Relaxed structures: InGaO3

In InGaO3, every Ga atom was replaced by Al or Sc. Each began in the structure of InGaO3, and the atoms and the lattice relaxed within its symmetry.

InAlO3 (R3c), held on the lattice of InGaO3, relaxed in PBEsol (VASP):
{"group": "R3c", "cell": {"a": 5.267, "c": 13.81}, "sites": [["Al", "6a", 0, 0, 0.1483], ["In", "6a", 0, 0, 0.3656], ["O", "18b", 0.0118, 0.3965, 0.412]]}
